Relaxed structures: NaScF4

Biaxial strain was applied to NaScF4 in the (11-20) plane. Positive strain is tensile. The atoms and the rest of the lattice relaxed, so that the only stress is the imposed one.

NaScF4 (P-6), relaxed in r2SCAN (VASP):
{"group": "P-6", "cell": {"a": 5.803, "c": 6.488}, "sites": [["F", "3j", 0.3893, 0.1164, 0], ["F", "3k", 0.3869, 0.0948, 0.5], ["F", "6l", 0.0736, 0.6648, 0.2687], ["Na", "1c", "1/3", "2/3", 0], ["Na", "2g", 0, 0, 0.2363], ["Sc", "1d", "1/3", "2/3", 0.5], ["Sc", "2i", "2/3", "1/3", 0.2478]]}

NaScF4 (P-6), relaxed in PBEsol (Quantum ESPRESSO):
{"group": "P-6", "cell": {"a": 5.831, "c": 6.449}, "sites": [["F", "3j", 0.3931, 0.1211, 0], ["F", "3k", 0.3891, 0.0984, 0.5], ["F", "6l", 0.0735, 0.6623, 0.2711], ["Na", "1c", "1/3", "2/3", 0], ["Na", "2g", 0, 0, 0.2414], ["Sc", "1d", "1/3", "2/3", 0.5], ["Sc", "2i", "2/3", "1/3", 0.2486]]}

NaScF4 (P-6), -1% biaxial strain in the (11-20) plane, relaxed in r2SCAN (VASP):
{"group": "Pm", "cell": {"a": 5.774, "b": 6.422, "c": 5.777, "beta": 119.03}, "sites": [["F", "1a", 0.3911, 0, 0.2746], ["F", "1a", 0.7288, 0, 0.1142], ["F", "1a", 0.8832, 0, 0.6094], ["F", "1b", 0.3898, 0.5, 0.2946], ["F", "1b", 0.7117, 0.5, 0.0968], ["F", "1b", 0.9057, 0.5, 0.615], ["F", "2c", 0.0748, 0.2677, 0.408], ["F", "2c", 0.3346, 0.2693, 0.9268], ["F", "2c", 0.5905, 0.2678, 0.6653], ["Na", "1a", 0.3312, 0, 0.6671], ["Na", "2c", 0.9971, 0.2367, 0.9982], ["Sc", "1b", 0.3306, 0.5, 0.6648], ["Sc", "2c", 0.667, 0.2479, 0.3334]]}

NaScF4 (P-6), -1% biaxial strain in the (11-20) plane, relaxed in PBEsol (Quantum ESPRESSO):
{"group": "Pm", "cell": {"a": 5.804, "b": 6.385, "c": 5.805, "beta": 118.93}, "sites": [["F", "1a", 0.3957, 0, 0.2744], ["F", "1a", 0.7294, 0, 0.119], ["F", "1a", 0.8785, 0, 0.6058], ["F", "1b", 0.3923, 0.5, 0.2943], ["F", "1b", 0.7137, 0.5, 0.103], ["F", "1b", 0.9034, 0.5, 0.6135], ["F", "2c", 0.0748, 0.2695, 0.4098], ["F", "2c", 0.337, 0.2722, 0.9267], ["F", "2c", 0.5882, 0.2705, 0.663], ["Na", "1a", 0.3319, 0, 0.6672], ["Na", "2c", 0.996, 0.2419, 0.9966], ["Sc", "1b", 0.329, 0.5, 0.6632], ["Sc", "2c", 0.6671, 0.2487, 0.3337]]}

NaScF4 (P-6), +1% biaxial strain in the (11-20) plane, relaxed in r2SCAN (VASP):
{"group": "Pm", "cell": {"a": 5.745, "b": 6.552, "c": 5.833, "beta": 119.49}, "sites": [["F", "1a", 0.1161, 0, 0.7279], ["F", "1a", 0.275, 0, 0.3936], ["F", "1a", 0.613, 0, 0.8839], ["F", "1b", 0.0959, 0.5, 0.7066], ["F", "1b", 0.2955, 0.5, 0.3878], ["F", "1b", 0.6171, 0.5, 0.9057], ["F", "2c", 0.4082, 0.2697, 0.0723], ["F", "2c", 0.6642, 0.2682, 0.5899], ["F", "2c", 0.9277, 0.2697, 0.3375], ["Na", "1a", 0.665, 0, 0.3313], ["Na", "2c", 0.9957, 0.2373, 0.9989], ["Sc", "1b", 0.6638, 0.5, 0.3323], ["Sc", "2c", 0.3335, 0.2475, 0.6669]]}

NaScF4 (P-6), +1% biaxial strain in the (11-20) plane, relaxed in PBEsol (Quantum ESPRESSO):
{"group": "Pm", "cell": {"a": 5.771, "b": 6.514, "c": 5.86, "beta": 119.49}, "sites": [["F", "1a", 0.1233, 0, 0.3969], ["F", "1a", 0.27, 0, 0.8791], ["F", "1a", 0.608, 0, 0.7287], ["F", "1b", 0.0942, 0.5, 0.3887], ["F", "1b", 0.2871, 0.5, 0.901], ["F", "1b", 0.6081, 0.5, 0.7081], ["F", "2c", 0.4124, 0.2724, 0.3401], ["F", "2c", 0.6615, 0.2719, 0.0723], ["F", "2c", 0.9262, 0.2703, 0.5879], ["Na", "1a", 0.6664, 0, 0.3317], ["Na", "2c", 0.0032, 0.2411, 0.9996], ["Sc", "1b", 0.6696, 0.5, 0.3326], ["Sc", "2c", 0.3332, 0.2484, 0.6668]]}

NaScF4 (P-6), +2% biaxial strain in the (11-20) plane, relaxed in r2SCAN (VASP):
{"group": "Pm", "cell": {"a": 5.694, "b": 6.617, "c": 5.864, "beta": 119.02}, "sites": [["F", "1a", 0.1157, 0, 0.7288], ["F", "1a", 0.2765, 0, 0.3976], ["F", "1a", 0.6143, 0, 0.8836], ["F", "1b", 0.097, 0.5, 0.7047], ["F", "1b", 0.2982, 0.5, 0.3886], ["F", "1b", 0.6201, 0.5, 0.9058], ["F", "2c", 0.4077, 0.2709, 0.071], ["F", "2c", 0.6636, 0.2681, 0.5891], ["F", "2c", 0.9288, 0.2704, 0.3393], ["Na", "1a", 0.6635, 0, 0.3299], ["Na", "2c", 0.993, 0.2362, 0.9986], ["Sc", "1b", 0.6618, 0.5, 0.3311], ["Sc", "2c", 0.3334, 0.2474, 0.6669]]}

NaScF4 (P-6), +2% biaxial strain in the (11-20) plane, relaxed in PBEsol (Quantum ESPRESSO):
{"group": "Pm", "cell": {"a": 5.717, "b": 6.578, "c": 5.888, "beta": 118.98}, "sites": [["F", "1a", 0.1257, 0, 0.4007], ["F", "1a", 0.2682, 0, 0.8793], ["F", "1a", 0.6092, 0, 0.7295], ["F", "1b", 0.0905, 0.5, 0.3877], ["F", "1b", 0.2833, 0.5, 0.8999], ["F", "1b", 0.6054, 0.5, 0.7066], ["F", "2c", 0.4134, 0.2735, 0.3423], ["F", "2c", 0.6604, 0.273, 0.071], ["F", "2c", 0.9261, 0.2696, 0.5871], ["Na", "1a", 0.6665, 0, 0.3305], ["Na", "2c", 0.0063, 0.2412, 0.9994], ["Sc", "1b", 0.672, 0.5, 0.3322], ["Sc", "2c", 0.3334, 0.2481, 0.667]]}

NaScF4 (P-6), +2% biaxial strain in the (11-20) plane, other dimensions held, relaxed in r2SCAN (VASP):
{"group": "Pm", "cell": {"a": 5.805, "b": 6.617, "c": 5.892, "beta": 119.51}, "sites": [["F", "1a", 0.1191, 0, 0.7276], ["F", "1a", 0.2756, 0, 0.3968], ["F", "1a", 0.6099, 0, 0.8813], ["F", "1b", 0.098, 0.5, 0.7055], ["F", "1b", 0.2968, 0.5, 0.3902], ["F", "1b", 0.614, 0.5, 0.9035], ["F", "2c", 0.409, 0.2715, 0.0722], ["F", "2c", 0.6632, 0.2697, 0.5893], ["F", "2c", 0.9278, 0.2714, 0.3385], ["Na", "1a", 0.6641, 0, 0.331], ["Na", "2c", 0.996, 0.2392, 0.9991], ["Sc", "1b", 0.6637, 0.5, 0.3325], ["Sc", "2c", 0.3335, 0.2478, 0.6668]]}

NaScF4 (P-6), +2% biaxial strain in the (11-20) plane, other dimensions held, relaxed in PBEsol (Quantum ESPRESSO):
{"group": "Pm", "cell": {"a": 5.831, "b": 6.578, "c": 5.919, "beta": 119.51}, "sites": [["F", "1a", 0.1236, 0, 0.7285], ["F", "1a", 0.2738, 0, 0.3999], ["F", "1a", 0.6061, 0, 0.8764], ["F", "1b", 0.103, 0.5, 0.7076], ["F", "1b", 0.2953, 0.5, 0.3907], ["F", "1b", 0.6103, 0.5, 0.8978], ["F", "2c", 0.412, 0.2737, 0.0726], ["F", "2c", 0.6605, 0.2718, 0.587], ["F", "2c", 0.9276, 0.2744, 0.3412], ["Na", "1a", 0.6655, 0, 0.332], ["Na", "2c", 0.9964, 0.243, 0.9997], ["Sc", "1b", 0.6624, 0.5, 0.3328], ["Sc", "2c", 0.3336, 0.2488, 0.6667]]}
